Crystal record: Y3Ag3PbSi2 (P-6)

This crystal was derived from YAgPb (P-62m) by replacing 66.7% of the Pb by Si in an ordered pattern.

We optimised the atoms and lattice with plane-wave PBE in VASP, keeping the symmetry. We then ran r2SCAN (VASP) on the result. For comparison we relaxed it with the machine-learned potential PET-MAD-S 1.6.

Computing times, on virtual CPUs of a shared server
Method | k-points | One run
PBE (VASP) | 5×5×7 | 2.2 min on 1 CPU
r2SCAN (VASP) | 5×5×7 | 3.2 min on 2 CPUs
PET-MAD-S 1.6 | n/a | under 1 s on 1 CPU
One run is the wall time to compute the 9-atom cell from scratch, at fixed geometry with those k-points, plus any analysis of its bands, orbitals and charges, which differs between methods.

The density of states is a broadened average over interpolated bands, and can be 20% or more from the value at the Fermi level itself. A review of the runs doubts the density of states, as the average over energy may be far from the value at the Fermi level itself, and can even change the other way.

The crystal is hexagonal, P-6 (No. 174), with a = 7.248 Å, c = 4.293 Å. Its sites are Y 3k (0.0141, 0.5956, 1/2); Ag 3j (0.0216, 0.2512, 0); Si 1b (0, 0, 1/2), 1c (1/3, 2/3, 0); Pb 1e (2/3, 1/3, 0).

At 0 K, PET-MAD-S 1.6 finds no imaginary vibration in a supercell of 18 atoms. Its PBE energy of mixing from YAgPb and YAgSi in the P-62m structure is +30 meV/atom.

Method | Formation energy (eV/atom) | Volume per atom (Å³) | Bulk modulus (GPa) | Density of states within 0.4 eV of E_F (states/eV per atom)
PBE | −0.522 | 21.70 | n/a | 0.24
PET-MAD-S 1.6 | −0.583 | 21.47 | 84 | n/a
r2SCAN | n/a | n/a | n/a | 0.18

It has no band gap in PBE.